Computed properties of BaSrAgSb (F-43m)

BaSrAgSb was built from BaSrAgBi (F-43m) by replacing Bi by Sb.

Structure relaxed by HSE06 in the program VASP. Relaxed separately: r2SCAN (VASP), the machine-learned potential PET-MAD-S 1.6 and r2SCAN+rVV10 (VASP).

Computing times, on virtual CPUs of a shared Intel Xeon server
Method | k-points | One run
HSE06 (VASP) | 3×3×3 | 3.8 min on 1 CPU
r2SCAN (VASP) | 6×6×6 | 94 s on 1 CPU
r2SCAN+rVV10 (VASP) | 6×6×6 | 3.5 min on 1 CPU
HLE17 (VASP) | 6×6×6 | 7.7 min on 1 CPU
PET-MAD-S 1.6 | n/a | under 1 s on 1 CPU
One run is the wall time to compute the 4-atom cell from scratch, at fixed geometry with those k-points, plus any analysis of its bands, orbitals and charges, which differs between methods. Semilocal runs correct the energies, forces and stresses of HSE06 (VASP) for a coarse k-mesh, and a single run's time leaves them out.

Spin-orbit coupling is left out of the properties listed below, though the crystal holds Sb. Optical values are for the mean permittivity over polarisations, from direct transitions, broadened by 0.1 eV or more, and lack excitons, local fields and phonons. They have a k-mesh of their own (12×12×12), which can leave them a few per cent off. For HSE06 they come from its own bands, often on a coarser mesh. The onset of absorption is not the band gap. In tests on known crystals, it was typically 23% too low in PBEsol and 8% too low in r2SCAN, but 9% too high with the hybrid HSE06. In tests on known crystals, the index and extinction at 193 nm were typically 0.1 off, and at times 0.6. A method whose gap is too narrow can find absorption in a crystal that is really transparent at that wavelength. The HSE06 k-mesh is coarse, which can put its gap about 0.05 eV off.

Property | HSE06 | r2SCAN | PET-MAD-S 1.6 | r2SCAN+rVV10
Band gap (eV) | 0.41 | 0.37 | n/a | 0.34
Formation energy (eV/atom) | −0.787 | −0.826 | −0.834 | −0.822
Volume per atom (Å³) | 34.05 | 33.75 | 33.81 | 33.11
Onset of strong absorption (10 per μm), in eV | 0.86 | 0.77 | n/a | 0.74
Reflectance at 589 nm (%) | 26.6 | 30.0 | n/a | 30.3
Refractive index at 589 nm | 2.34 | 2.88 | n/a | 2.90
Extinction coefficient at 193 nm | 1.66 | 1.48 | n/a | 1.51
Bulk modulus (GPa) | n/a | n/a | 33 | n/a
Harmonic-mean electron mass (m_e) | n/a | 0.162 | n/a | 0.156

In HSE06 the gap is indirect. All-electron LDA in the program Elk disagrees on the reflectance at 589 nm, giving 48.4%. PBEsol in the program VASP disagrees on the reflectance at 589 nm, giving 42.6%.

At 0 K, PBEsol in the program VASP finds no imaginary vibration at the zone centre.

The crystal is cubic, F-43m (No. 216), with a = 8.168 Å. Its sites are Sr 4b (0, 0, 1/2); Ag 4c (1/4, 1/4, 1/4); Ba 4a (0, 0, 0); Sb 4d (1/4, 1/4, 3/4).